Crystal record: TaRuSi (P-6m2)

This crystal was modelled from MoRuGe (P-6m2) by replacing Ge by Si, then replacing Mo by Ta.

Method
VASP relaxed the cell in r2SCAN, with PBE PAW potentials (Si, Ru_pv, Ta_pv), a 450 eV cutoff, Gaussian smearing of 0.1 eV. That geometry also served for the hybrid HSE06 (VASP) and RPA@r2SCAN (VASP). A copy was also relaxed with the machine-learned potential PET-OMat-S.

Computing times, on virtual CPUs of a shared Intel Xeon server
Method | k-points | One run
r2SCAN (VASP) | 10×10×12 | not given
r2SCAN (GPAW) | 10×10×12 | 1.7 min on 2 CPUs
TPSS (Quantum ESPRESSO) | 10×10×12 | not given
mBEEF (VASP) | 10×10×12 | not given
HSE06 (VASP) | 10×10×12 | not given
RPA@r2SCAN (VASP) | n/a | not given
PET-OMat-S | n/a | under 1 s on 1 CPU
PBEsol+DMFT (w2dynamics) | 14×12×12 | not given
One run is the wall time to compute the 3-atom cell from scratch, at fixed geometry with those k-points, plus any analysis of its bands, orbitals and charges, which differs between methods. HSE06 (VASP) takes its exact exchange from every second k-point along each axis. The RPA's time for a cell covers about twenty starts of its program, on the primitive cell and several k-meshes, which count as one run. DMFT's k-points and times are for primitive cells, which can have fewer atoms, and one run covers its bands and all the iterations of its loop.

The RPA's numerical error is about 5 meV per atom in a crystal with a clear gap and 15 in one without, or at times three times that, so it doesn't resolve smaller differences. HSE06 tends to make a metal's bands too wide and its moments too large, so a GGA is often nearer to measurement. The density of states is a broadened average over interpolated bands, and can be 20% or more from the value at the Fermi level itself.

Structure
The crystal is hexagonal (P-6m2). Its primitive cell in POSCAR format:
TaRuSi
1.0
4.191 0 0
-2.0955 3.6295 0
0 0 2.9019
Si Ta Ru
1 1 1
Direct
0.6667 0.3333 0.5
0 0 0
0.3333 0.6667 0.5

Properties
Property | Method and value
Formation energy (eV/atom) | r2SCAN gives −0.537, RPA@r2SCAN gives −0.503, PET-OMat-S gives −0.510
Volume per atom (Å³) | r2SCAN gives 14.71, PET-OMat-S gives 14.96
Bulk modulus (GPa) | PET-OMat-S gives 223
Density of states within 0.4 eV of E_F (states/eV per atom) | r2SCAN gives 0.51, HSE06 gives 0.38

It has no band gap in r2SCAN, and the states at the Fermi level are mainly Ru d and Ta d. It has none in HSE06 either. Dynamical mean-field theory (PBEsol+DMFT in w2dynamics; U = 4.7 eV and J = 0.62 eV on Ru d) describes the paramagnet at 600 K. Such results depend on U and J. The paramagnet is a Fermi liquid. It has a mass enhancement of 1.1 and no large unscreened d moment.

Experiment
A sample of this composition has been made, with a cell that fits Ima2 (“Superconducting properties of the non-centrosymmetric Superconductors TaXSi (X= Re, Ru)”, 2020).

Stability
At 0 K, PET-OMat-S finds no imaginary vibration in a supercell of 48 atoms.